Relaxed structures: C9H9ClN2O2

Biaxial strain was applied to C9H9ClN2O2 in the (001) plane. Positive strain is tensile. The atoms and the rest of the lattice relaxed, so that the only stress is the imposed one.

C9H9ClN2O2 (P-1), relaxed in r2SCAN+D3(BJ):
{"group": "P-1", "cell": {"a": 6.95, "b": 7.283, "c": 9.359, "alpha": 69.31, "beta": 87.8, "gamma": 88.4}, "sites": [["C", "2i", 0.0986, 0.596, 0.7956], ["C", "2i", 0.1678, 0.6414, 0.6389], ["C", "2i", 0.1942, 0.8361, 0.543], ["C", "2i", 0.2259, 0.5008, 0.5737], ["C", "2i", 0.2409, 0.9341, 0.0683], ["C", "2i", 0.2617, 0.8847, 0.3937], ["C", "2i", 0.2838, 0.7267, 0.335], ["C", "2i", 0.3393, 0.0816, 0.3219], ["C", "2i", 0.3711, 0.5972, 0.1344], ["Cl", "2i", 0.226, 0.2526, 0.6889], ["H", "2i", 0.102, 0.4402, 0.8701], ["H", "2i", 0.1403, 0.0147, 0.1167], ["H", "2i", 0.1699, 0.8901, 0.984], ["H", "2i", 0.1712, 0.9501, 0.5916], ["H", "2i", 0.2501, 0.5197, 0.1125], ["H", "2i", 0.2907, 0.1852, 0.3792], ["H", "2i", 0.3603, 0.0292, 0.0126], ["H", "2i", 0.4531, 0.6629, 0.0276], ["H", "2i", 0.4596, 0.4925, 0.2193], ["N", "2i", 0.28, 0.5374, 0.432], ["N", "2i", 0.3057, 0.7554, 0.1866], ["O", "2i", 0.0373, 0.7208, 0.8464], ["O", "2i", 0.4576, 0.1311, 0.2163]]}

C9H9ClN2O2 (P-1), relaxed in rVV10:
{"group": "P-1", "cell": {"a": 6.947, "b": 7.28, "c": 9.351, "alpha": 69.6, "beta": 87.81, "gamma": 88.35}, "sites": [["C", "2i", 0.0964, 0.5958, 0.7978], ["C", "2i", 0.167, 0.6413, 0.6407], ["C", "2i", 0.1939, 0.8367, 0.5448], ["C", "2i", 0.2255, 0.4994, 0.575], ["C", "2i", 0.2404, 0.9352, 0.0669], ["C", "2i", 0.2626, 0.8849, 0.3948], ["C", "2i", 0.2841, 0.7262, 0.335], ["C", "2i", 0.3405, 0.0824, 0.3232], ["C", "2i", 0.3722, 0.5956, 0.132], ["Cl", "2i", 0.2263, 0.2491, 0.691], ["H", "2i", 0.0998, 0.4394, 0.8725], ["H", "2i", 0.137, 0.0151, 0.1155], ["H", "2i", 0.1704, 0.9515, 0.5938], ["H", "2i", 0.1717, 0.8921, 0.98], ["H", "2i", 0.2508, 0.5174, 0.1093], ["H", "2i", 0.2913, 0.1874, 0.3804], ["H", "2i", 0.3611, 0.0315, 0.0137], ["H", "2i", 0.455, 0.6621, 0.0249], ["H", "2i", 0.4614, 0.4904, 0.2173], ["N", "2i", 0.28, 0.5356, 0.4324], ["N", "2i", 0.305, 0.7546, 0.1854], ["O", "2i", 0.0333, 0.7215, 0.8498], ["O", "2i", 0.4608, 0.132, 0.2169]]}

C9H9ClN2O2 (P-1), relaxed in r2SCAN+D3(BJ)-ATM:
{"group": "P-1", "cell": {"a": 6.992, "b": 7.305, "c": 9.378, "alpha": 69.32, "beta": 87.71, "gamma": 88.35}, "sites": [["C", "2i", 0.0989, 0.5967, 0.7945], ["C", "2i", 0.1681, 0.642, 0.6381], ["C", "2i", 0.1943, 0.8361, 0.5423], ["C", "2i", 0.2262, 0.5018, 0.5729], ["C", "2i", 0.241, 0.9338, 0.0684], ["C", "2i", 0.2615, 0.8846, 0.3933], ["C", "2i", 0.2838, 0.7272, 0.3347], ["C", "2i", 0.3384, 0.081, 0.3216], ["C", "2i", 0.3701, 0.5977, 0.1344], ["Cl", "2i", 0.2268, 0.2544, 0.6877], ["H", "2i", 0.1018, 0.4412, 0.8686], ["H", "2i", 0.1411, 0.0145, 0.1168], ["H", "2i", 0.17, 0.8897, 0.9846], ["H", "2i", 0.1711, 0.9497, 0.5909], ["H", "2i", 0.2495, 0.5199, 0.1137], ["H", "2i", 0.2899, 0.1842, 0.3788], ["H", "2i", 0.3597, 0.0283, 0.0124], ["H", "2i", 0.4507, 0.6631, 0.0274], ["H", "2i", 0.4589, 0.4938, 0.2188], ["N", "2i", 0.2801, 0.5385, 0.4314], ["N", "2i", 0.3055, 0.7557, 0.1865], ["O", "2i", 0.0381, 0.721, 0.8453], ["O", "2i", 0.456, 0.1305, 0.216]]}

C9H9ClN2O2 (P-1), relaxed in HSE06+D3(BJ):
{"group": "P-1", "cell": {"a": 7.125, "b": 7.32, "c": 9.386, "alpha": 69.47, "beta": 87.01, "gamma": 87.94}, "sites": [["C", "2i", 0.0997, 0.5974, 0.7949], ["C", "2i", 0.169, 0.6424, 0.6385], ["C", "2i", 0.1951, 0.8352, 0.5435], ["C", "2i", 0.2263, 0.5027, 0.5732], ["C", "2i", 0.2422, 0.9327, 0.0713], ["C", "2i", 0.2613, 0.8833, 0.3947], ["C", "2i", 0.2832, 0.727, 0.3355], ["C", "2i", 0.336, 0.0793, 0.3235], ["C", "2i", 0.3672, 0.5984, 0.1353], ["Cl", "2i", 0.2276, 0.2576, 0.6862], ["H", "2i", 0.1014, 0.4424, 0.8681], ["H", "2i", 0.1431, 0.0133, 0.1199], ["H", "2i", 0.1716, 0.9487, 0.5922], ["H", "2i", 0.173, 0.8902, 0.9872], ["H", "2i", 0.2488, 0.5227, 0.114], ["H", "2i", 0.2869, 0.1815, 0.3814], ["H", "2i", 0.3589, 0.0269, 0.0155], ["H", "2i", 0.4484, 0.6622, 0.0288], ["H", "2i", 0.4527, 0.4932, 0.2191], ["N", "2i", 0.2794, 0.5398, 0.4317], ["N", "2i", 0.3046, 0.7555, 0.1879], ["O", "2i", 0.0407, 0.7206, 0.8463], ["O", "2i", 0.4511, 0.1296, 0.2182]]}

C9H9ClN2O2 (P-1), +0.8% biaxial strain in the (001) plane, relaxed in r2SCAN+D3(BJ):
{"group": "P-1", "cell": {"a": 7.007, "b": 7.338, "c": 9.268, "alpha": 69.47, "beta": 88.61, "gamma": 88.36}, "sites": [["C", "2i", 0.0928, 0.5966, 0.7939], ["C", "2i", 0.1653, 0.6425, 0.6375], ["C", "2i", 0.1929, 0.8357, 0.5426], ["C", "2i", 0.2246, 0.5035, 0.5717], ["C", "2i", 0.2431, 0.9357, 0.0639], ["C", "2i", 0.2618, 0.8844, 0.3932], ["C", "2i", 0.2846, 0.7286, 0.333], ["C", "2i", 0.3388, 0.0794, 0.3234], ["C", "2i", 0.3715, 0.6006, 0.1307], ["Cl", "2i", 0.2244, 0.2571, 0.6864], ["H", "2i", 0.0942, 0.4416, 0.8677], ["H", "2i", 0.1435, 0.0161, 0.112], ["H", "2i", 0.169, 0.9481, 0.5923], ["H", "2i", 0.1723, 0.8931, 0.9777], ["H", "2i", 0.251, 0.5244, 0.1077], ["H", "2i", 0.2902, 0.1817, 0.3814], ["H", "2i", 0.3615, 0.0293, 0.0094], ["H", "2i", 0.4521, 0.6654, 0.0238], ["H", "2i", 0.4597, 0.4961, 0.217], ["N", "2i", 0.2803, 0.5405, 0.4297], ["N", "2i", 0.3074, 0.7578, 0.1834], ["O", "2i", 0.0309, 0.7199, 0.845], ["O", "2i", 0.4566, 0.1286, 0.2186]]}

C9H9ClN2O2 (P-1), +0.8% biaxial strain in the (001) plane, relaxed in rVV10:
{"group": "P-1", "cell": {"a": 7.002, "b": 7.338, "c": 9.271, "alpha": 69.67, "beta": 88.62, "gamma": 88.34}, "sites": [["C", "2i", 0.0924, 0.5968, 0.7966], ["C", "2i", 0.1655, 0.6426, 0.6399], ["C", "2i", 0.1936, 0.8365, 0.5447], ["C", "2i", 0.2246, 0.5022, 0.5737], ["C", "2i", 0.2431, 0.937, 0.0632], ["C", "2i", 0.2635, 0.885, 0.3947], ["C", "2i", 0.2852, 0.7281, 0.3337], ["C", "2i", 0.3409, 0.0807, 0.3247], ["C", "2i", 0.3716, 0.5983, 0.1297], ["Cl", "2i", 0.2243, 0.2535, 0.6893], ["H", "2i", 0.0939, 0.4412, 0.8708], ["H", "2i", 0.1396, 0.016, 0.1112], ["H", "2i", 0.1696, 0.9499, 0.5945], ["H", "2i", 0.1758, 0.8957, 0.9738], ["H", "2i", 0.2505, 0.5205, 0.1076], ["H", "2i", 0.2916, 0.1842, 0.3825], ["H", "2i", 0.3627, 0.0324, 0.0124], ["H", "2i", 0.4516, 0.6635, 0.0216], ["H", "2i", 0.4619, 0.4942, 0.2158], ["N", "2i", 0.2804, 0.5388, 0.4309], ["N", "2i", 0.3065, 0.7568, 0.183], ["O", "2i", 0.0294, 0.7212, 0.849], ["O", "2i", 0.4606, 0.1302, 0.2193]]}

C9H9ClN2O2 (P-1), +0.8% biaxial strain in the (001) plane, relaxed in r2SCAN+D3(BJ)-ATM:
{"group": "P-1", "cell": {"a": 7.048, "b": 7.361, "c": 9.288, "alpha": 69.47, "beta": 88.5, "gamma": 88.3}, "sites": [["C", "2i", 0.0928, 0.5971, 0.7928], ["C", "2i", 0.1654, 0.6428, 0.6368], ["C", "2i", 0.1929, 0.8354, 0.542], ["C", "2i", 0.2246, 0.5042, 0.5712], ["C", "2i", 0.2432, 0.9349, 0.0642], ["C", "2i", 0.2615, 0.884, 0.3929], ["C", "2i", 0.2843, 0.7286, 0.3329], ["C", "2i", 0.3379, 0.0785, 0.323], ["C", "2i", 0.3707, 0.6007, 0.131], ["Cl", "2i", 0.2247, 0.2585, 0.6856], ["H", "2i", 0.0938, 0.4426, 0.8664], ["H", "2i", 0.1447, 0.0156, 0.1122], ["H", "2i", 0.1691, 0.9475, 0.5916], ["H", "2i", 0.1722, 0.8921, 0.9786], ["H", "2i", 0.2508, 0.5253, 0.1078], ["H", "2i", 0.2894, 0.1803, 0.381], ["H", "2i", 0.361, 0.0276, 0.0091], ["H", "2i", 0.4513, 0.6652, 0.0244], ["H", "2i", 0.458, 0.4962, 0.2172], ["N", "2i", 0.2801, 0.5412, 0.4294], ["N", "2i", 0.3071, 0.7576, 0.1835], ["O", "2i", 0.0313, 0.7201, 0.844], ["O", "2i", 0.455, 0.1276, 0.2184]]}

C9H9ClN2O2 (P-1), +0.8% biaxial strain in the (001) plane, relaxed in HSE06+D3(BJ):
{"group": "P-1", "cell": {"a": 7.174, "b": 7.383, "c": 9.306, "alpha": 69.57, "beta": 87.72, "gamma": 87.86}, "sites": [["C", "2i", 0.0954, 0.5982, 0.7936], ["C", "2i", 0.1673, 0.6437, 0.6374], ["C", "2i", 0.194, 0.8349, 0.5432], ["C", "2i", 0.2255, 0.5058, 0.5715], ["C", "2i", 0.2436, 0.9343, 0.0673], ["C", "2i", 0.2611, 0.8833, 0.3942], ["C", "2i", 0.2834, 0.7291, 0.3337], ["C", "2i", 0.3351, 0.0773, 0.3247], ["C", "2i", 0.3663, 0.6018, 0.1322], ["Cl", "2i", 0.2265, 0.2626, 0.6841], ["H", "2i", 0.096, 0.4444, 0.8663], ["H", "2i", 0.1458, 0.0149, 0.1157], ["H", "2i", 0.1697, 0.9468, 0.5928], ["H", "2i", 0.1742, 0.8932, 0.9818], ["H", "2i", 0.2481, 0.5268, 0.1109], ["H", "2i", 0.2864, 0.1777, 0.3837], ["H", "2i", 0.3595, 0.0267, 0.0123], ["H", "2i", 0.4451, 0.6646, 0.0247], ["H", "2i", 0.4527, 0.4975, 0.2167], ["N", "2i", 0.2795, 0.5433, 0.4297], ["N", "2i", 0.3053, 0.7579, 0.185], ["O", "2i", 0.0357, 0.7199, 0.8454], ["O", "2i", 0.4492, 0.1277, 0.2199]]}

C9H9ClN2O2 (P-1), +1.6% biaxial strain in the (001) plane, relaxed in r2SCAN+D3(BJ):
{"group": "P-1", "cell": {"a": 7.064, "b": 7.396, "c": 9.181, "alpha": 69.62, "beta": 89.36, "gamma": 88.35}, "sites": [["C", "2i", 0.0876, 0.5973, 0.7923], ["C", "2i", 0.1632, 0.6435, 0.6364], ["C", "2i", 0.192, 0.835, 0.5425], ["C", "2i", 0.2237, 0.506, 0.5702], ["C", "2i", 0.2452, 0.9366, 0.06], ["C", "2i", 0.2623, 0.8839, 0.3931], ["C", "2i", 0.2854, 0.7299, 0.3315], ["C", "2i", 0.3393, 0.0767, 0.3251], ["C", "2i", 0.3714, 0.6031, 0.1278], ["Cl", "2i", 0.2234, 0.2614, 0.6846], ["H", "2i", 0.087, 0.4433, 0.8654], ["H", "2i", 0.1468, 0.0169, 0.108], ["H", "2i", 0.1674, 0.946, 0.5931], ["H", "2i", 0.1744, 0.8953, 0.972], ["H", "2i", 0.2517, 0.5273, 0.1047], ["H", "2i", 0.2914, 0.1774, 0.3843], ["H", "2i", 0.3628, 0.0285, 0.0067], ["H", "2i", 0.4497, 0.667, 0.0201], ["H", "2i", 0.4604, 0.4998, 0.2149], ["N", "2i", 0.2807, 0.5433, 0.428], ["N", "2i", 0.3086, 0.7594, 0.1807], ["O", "2i", 0.0255, 0.7193, 0.8439], ["O", "2i", 0.4562, 0.1255, 0.2209]]}

C9H9ClN2O2 (P-1), +1.6% biaxial strain in the (001) plane, relaxed in rVV10:
{"group": "P-1", "cell": {"a": 7.058, "b": 7.395, "c": 9.187, "alpha": 69.75, "beta": 89.39, "gamma": 88.33}, "sites": [["C", "2i", 0.0875, 0.5979, 0.7953], ["C", "2i", 0.1635, 0.6439, 0.639], ["C", "2i", 0.193, 0.8363, 0.5446], ["C", "2i", 0.2235, 0.5049, 0.5725], ["C", "2i", 0.245, 0.9381, 0.0594], ["C", "2i", 0.264, 0.8848, 0.3945], ["C", "2i", 0.2859, 0.7297, 0.3324], ["C", "2i", 0.3411, 0.0785, 0.3262], ["C", "2i", 0.3715, 0.6009, 0.1271], ["Cl", "2i", 0.2225, 0.2579, 0.6878], ["H", "2i", 0.0872, 0.4432, 0.8689], ["H", "2i", 0.1431, 0.0172, 0.1071], ["H", "2i", 0.1686, 0.9483, 0.5953], ["H", "2i", 0.1772, 0.8979, 0.9685], ["H", "2i", 0.2509, 0.5239, 0.1046], ["H", "2i", 0.2923, 0.1806, 0.3849], ["H", "2i", 0.3638, 0.0316, 0.0093], ["H", "2i", 0.4497, 0.6651, 0.0184], ["H", "2i", 0.4618, 0.4975, 0.2145], ["N", "2i", 0.2807, 0.5418, 0.4295], ["N", "2i", 0.3078, 0.7587, 0.1805], ["O", "2i", 0.0241, 0.721, 0.8478], ["O", "2i", 0.4598, 0.1277, 0.2213]]}

C9H9ClN2O2 (P-1), +1.6% biaxial strain in the (001) plane, relaxed in r2SCAN+D3(BJ)-ATM:
{"group": "P-1", "cell": {"a": 7.105, "b": 7.418, "c": 9.201, "alpha": 69.63, "beta": 89.24, "gamma": 88.29}, "sites": [["C", "2i", 0.0876, 0.5977, 0.7912], ["C", "2i", 0.1632, 0.6437, 0.6357], ["C", "2i", 0.1919, 0.8347, 0.5419], ["C", "2i", 0.2237, 0.5067, 0.5696], ["C", "2i", 0.2453, 0.9357, 0.0603], ["C", "2i", 0.262, 0.8834, 0.3928], ["C", "2i", 0.2851, 0.7298, 0.3313], ["C", "2i", 0.3386, 0.0756, 0.3248], ["C", "2i", 0.3708, 0.6033, 0.1279], ["Cl", "2i", 0.2238, 0.2627, 0.6838], ["H", "2i", 0.0866, 0.4442, 0.864], ["H", "2i", 0.148, 0.0163, 0.1082], ["H", "2i", 0.1673, 0.9454, 0.5924], ["H", "2i", 0.1742, 0.8943, 0.973], ["H", "2i", 0.2516, 0.5281, 0.1048], ["H", "2i", 0.2909, 0.1759, 0.384], ["H", "2i", 0.3623, 0.0267, 0.0063], ["H", "2i", 0.4491, 0.6669, 0.0205], ["H", "2i", 0.4588, 0.5, 0.2149], ["N", "2i", 0.2806, 0.5438, 0.4276], ["N", "2i", 0.3084, 0.7592, 0.1808], ["O", "2i", 0.0259, 0.7194, 0.8428], ["O", "2i", 0.4546, 0.1244, 0.2206]]}

C9H9ClN2O2 (P-1), +1.6% biaxial strain in the (001) plane, relaxed in HSE06+D3(BJ):
{"group": "P-1", "cell": {"a": 7.232, "b": 7.441, "c": 9.209, "alpha": 69.71, "beta": 88.46, "gamma": 87.85}, "sites": [["C", "2i", 0.0887, 0.5982, 0.7917], ["C", "2i", 0.164, 0.6439, 0.636], ["C", "2i", 0.1923, 0.8336, 0.5427], ["C", "2i", 0.2237, 0.5076, 0.5696], ["C", "2i", 0.246, 0.9345, 0.0625], ["C", "2i", 0.2611, 0.882, 0.3937], ["C", "2i", 0.2841, 0.7298, 0.3316], ["C", "2i", 0.3354, 0.0738, 0.3261], ["C", "2i", 0.3681, 0.6044, 0.1282], ["Cl", "2i", 0.2242, 0.2661, 0.6821], ["H", "2i", 0.087, 0.4453, 0.8637], ["H", "2i", 0.1507, 0.016, 0.1109], ["H", "2i", 0.1674, 0.944, 0.5934], ["H", "2i", 0.1751, 0.8944, 0.9759], ["H", "2i", 0.2511, 0.5317, 0.1037], ["H", "2i", 0.2872, 0.1727, 0.3861], ["H", "2i", 0.3612, 0.0243, 0.0073], ["H", "2i", 0.4479, 0.6665, 0.0216], ["H", "2i", 0.4523, 0.4996, 0.2149], ["N", "2i", 0.2797, 0.5454, 0.4275], ["N", "2i", 0.3071, 0.7591, 0.1816], ["O", "2i", 0.0286, 0.7186, 0.844], ["O", "2i", 0.4491, 0.1237, 0.222]]}

C9H9ClN2O2 (P-1), +2.4% biaxial strain in the (001) plane, relaxed in r2SCAN+D3(BJ):
{"group": "P-1", "cell": {"a": 7.121, "b": 7.454, "c": 9.105, "alpha": 69.7, "beta": 89.93, "gamma": 88.34}, "sites": [["C", "2i", 0.0836, 0.5982, 0.7917], ["C", "2i", 0.1614, 0.6445, 0.6361], ["C", "2i", 0.1912, 0.8346, 0.5428], ["C", "2i", 0.2225, 0.5084, 0.5695], ["C", "2i", 0.2469, 0.9374, 0.057], ["C", "2i", 0.2624, 0.8834, 0.3933], ["C", "2i", 0.2857, 0.7312, 0.3306], ["C", "2i", 0.3392, 0.0743, 0.3266], ["C", "2i", 0.3711, 0.6056, 0.1256], ["Cl", "2i", 0.2219, 0.2655, 0.6838], ["H", "2i", 0.0815, 0.4453, 0.8643], ["H", "2i", 0.1496, 0.0174, 0.1047], ["H", "2i", 0.1664, 0.9443, 0.5942], ["H", "2i", 0.1763, 0.8973, 0.9674], ["H", "2i", 0.252, 0.5299, 0.1029], ["H", "2i", 0.2913, 0.1739, 0.3863], ["H", "2i", 0.3637, 0.0278, 0.0045], ["H", "2i", 0.4473, 0.6688, 0.0169], ["H", "2i", 0.4608, 0.5035, 0.2135], ["N", "2i", 0.2805, 0.5459, 0.427], ["N", "2i", 0.3095, 0.761, 0.1788], ["O", "2i", 0.0212, 0.719, 0.8435], ["O", "2i", 0.4557, 0.1227, 0.2232]]}

C9H9ClN2O2 (P-1), +2.4% biaxial strain in the (001) plane, relaxed in rVV10:
{"group": "P-1", "cell": {"a": 7.116, "b": 7.454, "c": 9.109, "alpha": 110.21, "beta": 90.05, "gamma": 91.68}, "sites": [["C", "2i", 0.0836, 0.401, 0.7946], ["C", "2i", 0.1619, 0.3548, 0.6386], ["C", "2i", 0.1924, 0.1639, 0.5449], ["C", "2i", 0.2224, 0.4924, 0.5719], ["C", "2i", 0.2466, 0.0609, 0.0561], ["C", "2i", 0.2642, 0.1153, 0.3947], ["C", "2i", 0.2862, 0.2686, 0.3314], ["C", "2i", 0.3411, 0.9236, 0.3277], ["C", "2i", 0.3709, 0.3965, 0.1251], ["Cl", "2i", 0.2208, 0.7378, 0.6871], ["H", "2i", 0.0819, 0.5547, 0.8679], ["H", "2i", 0.1461, 0.9817, 0.1035], ["H", "2i", 0.1676, 0.0531, 0.5963], ["H", "2i", 0.1787, 0.0999, 0.9637], ["H", "2i", 0.2509, 0.4735, 0.1033], ["H", "2i", 0.2929, 0.8229, 0.3872], ["H", "2i", 0.3647, 0.969, 0.0068], ["H", "2i", 0.4466, 0.3333, 0.0154], ["H", "2i", 0.4622, 0.4987, 0.2134], ["N", "2i", 0.2806, 0.4553, 0.4286], ["N", "2i", 0.3086, 0.2394, 0.1785], ["O", "2i", 0.0201, 0.2791, 0.8473], ["O", "2i", 0.4589, 0.8745, 0.2232]]}

C9H9ClN2O2 (P-1), +2.4% biaxial strain in the (001) plane, relaxed in r2SCAN+D3(BJ)-ATM:
{"group": "P-1", "cell": {"a": 7.162, "b": 7.477, "c": 9.124, "alpha": 69.71, "beta": 89.77, "gamma": 88.28}, "sites": [["C", "2i", 0.0835, 0.5985, 0.7906], ["C", "2i", 0.1614, 0.6446, 0.6354], ["C", "2i", 0.1911, 0.834, 0.5423], ["C", "2i", 0.2225, 0.509, 0.5689], ["C", "2i", 0.247, 0.9364, 0.0573], ["C", "2i", 0.2619, 0.8828, 0.393], ["C", "2i", 0.2854, 0.731, 0.3304], ["C", "2i", 0.3383, 0.0731, 0.3264], ["C", "2i", 0.3706, 0.6058, 0.1256], ["Cl", "2i", 0.2224, 0.2668, 0.683], ["H", "2i", 0.0809, 0.4459, 0.8629], ["H", "2i", 0.1509, 0.0168, 0.1051], ["H", "2i", 0.1661, 0.9435, 0.5936], ["H", "2i", 0.176, 0.8961, 0.9685], ["H", "2i", 0.2521, 0.5309, 0.1026], ["H", "2i", 0.2906, 0.1722, 0.3861], ["H", "2i", 0.3633, 0.0259, 0.004], ["H", "2i", 0.447, 0.6688, 0.0174], ["H", "2i", 0.4591, 0.5036, 0.2134], ["N", "2i", 0.2804, 0.5464, 0.4266], ["N", "2i", 0.3093, 0.7607, 0.1789], ["O", "2i", 0.0216, 0.7189, 0.8426], ["O", "2i", 0.4541, 0.1215, 0.2228]]}

C9H9ClN2O2 (P-1), +2.4% biaxial strain in the (001) plane, relaxed in HSE06+D3(BJ):
{"group": "P-1", "cell": {"a": 7.289, "b": 7.5, "c": 9.147, "alpha": 69.77, "beta": 88.91, "gamma": 87.85}, "sites": [["C", "2i", 0.0855, 0.5991, 0.7912], ["C", "2i", 0.1624, 0.6449, 0.6357], ["C", "2i", 0.1914, 0.833, 0.543], ["C", "2i", 0.2226, 0.5099, 0.569], ["C", "2i", 0.2475, 0.935, 0.06], ["C", "2i", 0.261, 0.8815, 0.3938], ["C", "2i", 0.2842, 0.7309, 0.3309], ["C", "2i", 0.3349, 0.0715, 0.3274], ["C", "2i", 0.3677, 0.6066, 0.1265], ["Cl", "2i", 0.2228, 0.2701, 0.6813], ["H", "2i", 0.0827, 0.4472, 0.8629], ["H", "2i", 0.1528, 0.0158, 0.1082], ["H", "2i", 0.1661, 0.9422, 0.5943], ["H", "2i", 0.1772, 0.8958, 0.972], ["H", "2i", 0.2512, 0.534, 0.1025], ["H", "2i", 0.2869, 0.1692, 0.3881], ["H", "2i", 0.3619, 0.0237, 0.0057], ["H", "2i", 0.4455, 0.6681, 0.019], ["H", "2i", 0.4524, 0.503, 0.2138], ["N", "2i", 0.2794, 0.5478, 0.4267], ["N", "2i", 0.3078, 0.7604, 0.18], ["O", "2i", 0.0252, 0.7183, 0.8437], ["O", "2i", 0.448, 0.1213, 0.2237]]}

C9H9ClN2O2 (P-1), +2.4% biaxial strain in the (001) plane, other dimensions held, relaxed in r2SCAN+D3(BJ):
{"group": "P-1", "cell": {"a": 7.119, "b": 7.456, "c": 9.381, "alpha": 68.9, "beta": 87.8, "gamma": 88.37}, "sites": [["C", "2i", 0.0972, 0.5988, 0.7943], ["C", "2i", 0.1673, 0.6442, 0.6381], ["C", "2i", 0.1938, 0.8353, 0.5422], ["C", "2i", 0.2248, 0.5074, 0.5731], ["C", "2i", 0.2428, 0.9347, 0.0667], ["C", "2i", 0.2606, 0.8843, 0.3929], ["C", "2i", 0.283, 0.7304, 0.3344], ["C", "2i", 0.3352, 0.0781, 0.3213], ["C", "2i", 0.3665, 0.6033, 0.1346], ["Cl", "2i", 0.2248, 0.2634, 0.6878], ["H", "2i", 0.0988, 0.4457, 0.8686], ["H", "2i", 0.1443, 0.0139, 0.1141], ["H", "2i", 0.1704, 0.9462, 0.5908], ["H", "2i", 0.1736, 0.8922, 0.9824], ["H", "2i", 0.2466, 0.5311, 0.1113], ["H", "2i", 0.2869, 0.1778, 0.3793], ["H", "2i", 0.3599, 0.0274, 0.0112], ["H", "2i", 0.4489, 0.6664, 0.0288], ["H", "2i", 0.45, 0.4983, 0.2209], ["N", "2i", 0.2788, 0.5446, 0.4316], ["N", "2i", 0.3052, 0.7591, 0.186], ["O", "2i", 0.0373, 0.7205, 0.8447], ["O", "2i", 0.4503, 0.1289, 0.2154]]}

C9H9ClN2O2 (P-1), +2.4% biaxial strain in the (001) plane, other dimensions held, relaxed in rVV10:
{"group": "P-1", "cell": {"a": 7.114, "b": 7.455, "c": 9.379, "alpha": 69.15, "beta": 87.77, "gamma": 88.35}, "sites": [["C", "2i", 0.0956, 0.5992, 0.7969], ["C", "2i", 0.167, 0.6445, 0.6403], ["C", "2i", 0.1948, 0.8362, 0.5443], ["C", "2i", 0.2246, 0.5062, 0.5748], ["C", "2i", 0.2419, 0.9358, 0.066], ["C", "2i", 0.2627, 0.8848, 0.3945], ["C", "2i", 0.2836, 0.73, 0.3349], ["C", "2i", 0.3388, 0.0789, 0.3231], ["C", "2i", 0.3664, 0.6019, 0.1325], ["Cl", "2i", 0.2241, 0.26, 0.6902], ["H", "2i", 0.0973, 0.4455, 0.8714], ["H", "2i", 0.1428, 0.0156, 0.1141], ["H", "2i", 0.1716, 0.9481, 0.5933], ["H", "2i", 0.1723, 0.8941, 0.9804], ["H", "2i", 0.2457, 0.5304, 0.1077], ["H", "2i", 0.291, 0.1796, 0.3816], ["H", "2i", 0.3606, 0.0285, 0.0112], ["H", "2i", 0.4495, 0.4953, 0.2192], ["H", "2i", 0.4507, 0.6654, 0.0267], ["N", "2i", 0.279, 0.5431, 0.4326], ["N", "2i", 0.3042, 0.7584, 0.1853], ["O", "2i", 0.034, 0.7218, 0.8483], ["O", "2i", 0.455, 0.1299, 0.216]]}

C9H9ClN2O2 (P-1), +2.4% biaxial strain in the (001) plane, other dimensions held, relaxed in r2SCAN+D3(BJ)-ATM:
{"group": "P-1", "cell": {"a": 7.161, "b": 7.478, "c": 9.401, "alpha": 68.93, "beta": 87.68, "gamma": 88.32}, "sites": [["C", "2i", 0.0973, 0.5995, 0.7933], ["C", "2i", 0.1672, 0.6449, 0.6372], ["C", "2i", 0.1934, 0.8353, 0.5414], ["C", "2i", 0.225, 0.5084, 0.5723], ["C", "2i", 0.2425, 0.9337, 0.0669], ["C", "2i", 0.2597, 0.8842, 0.3924], ["C", "2i", 0.2826, 0.7307, 0.334], ["C", "2i", 0.3336, 0.0775, 0.3208], ["C", "2i", 0.3658, 0.6036, 0.1348], ["Cl", "2i", 0.2255, 0.2651, 0.6868], ["H", "2i", 0.0988, 0.4469, 0.8673], ["H", "2i", 0.1447, 0.0131, 0.1142], ["H", "2i", 0.1696, 0.9459, 0.5899], ["H", "2i", 0.1737, 0.8909, 0.9831], ["H", "2i", 0.2467, 0.5307, 0.1128], ["H", "2i", 0.2852, 0.177, 0.3786], ["H", "2i", 0.3589, 0.026, 0.0112], ["H", "2i", 0.4469, 0.6664, 0.0286], ["H", "2i", 0.4497, 0.4995, 0.2204], ["N", "2i", 0.2787, 0.5456, 0.4311], ["N", "2i", 0.3048, 0.7591, 0.1859], ["O", "2i", 0.0377, 0.7207, 0.8438], ["O", "2i", 0.448, 0.1285, 0.2151]]}
